Trigonal Ba3Sr2Nb4O15 from first principles

This crystal was modelled from Ba5Nb4O15 (P-3m1) by replacing 40% of the Ba by Sr in an ordered pattern.

Method
We optimised the atoms and lattice with plane-wave HSE06 in VASP, keeping the symmetry. For comparison we relaxed it with r2SCAN (VASP) and the machine-learned potential MACE-MPA-0.

Computing times, on virtual CPUs of a shared Intel Xeon server
Method | k-points | One run
HSE06 (VASP) | 2×2×1 | 6.9 min on 8 CPUs
r2SCAN (VASP) | 4×4×2 | 3.2 min on 4 CPUs
MACE-MPA-0 | n/a | under 1 s on 1 CPU
One run is the wall time to compute the 24-atom cell from scratch, at fixed geometry with those k-points, plus any analysis of its bands, orbitals and charges, which differs between methods. Semilocal runs correct the energies, forces and stresses of HSE06 (VASP) for a coarse k-mesh, and a single run's time leaves them out.

The HSE06 k-mesh is coarse, which can put its gap about 0.1 eV off.

Structure
data_Ba3Sr2Nb4O15
_symmetry_space_group_name_H-M 'P3m1'
_symmetry_Int_Tables_number 156
_cell_length_a 5.736
_cell_length_b 5.736
_cell_length_c 11.693
_cell_angle_alpha 90
_cell_angle_beta 90
_cell_angle_gamma 120
loop_
_atom_site_label
_atom_site_fract_x
_atom_site_fract_y
_atom_site_fract_z
O1 0.5001 0.0002 0.0011
O2 0.1641 0.3283 0.3896
O3 0.3284 0.1642 0.612
O4 0.1674 0.3348 0.8111
O5 0.3352 0.1676 0.1911
Nb1 0 0 0.3173
Nb2 0 0 0.6827
Nb3 0.3333 0.6667 0.8948
Nb4 0.6667 0.3333 0.104
Sr1 0 0 0.0004
Ba1 0.3333 0.6667 0.2078
Ba2 0.6667 0.3333 0.7904
Sr2 0.3333 0.6667 0.5574
Ba3 0.6667 0.3333 0.4304

Nb has 6 O at 1.83 to 2.24 Å.

Properties
Band gap (eV): HSE06 gives 4.21, r2SCAN gives 3.13
Formation energy (eV/atom): HSE06 gives −3.074, r2SCAN gives −3.251, MACE-MPA-0 gives −3.000
Volume per atom (Å³): HSE06 gives 13.88, r2SCAN gives 13.99, MACE-MPA-0 gives 14.60
Harmonic-mean electron mass (m_e): r2SCAN gives 0.954
Harmonic-mean hole mass (m_e): r2SCAN gives 1.55

In HSE06 the gap is nearly direct; the conduction edge is mainly Nb d.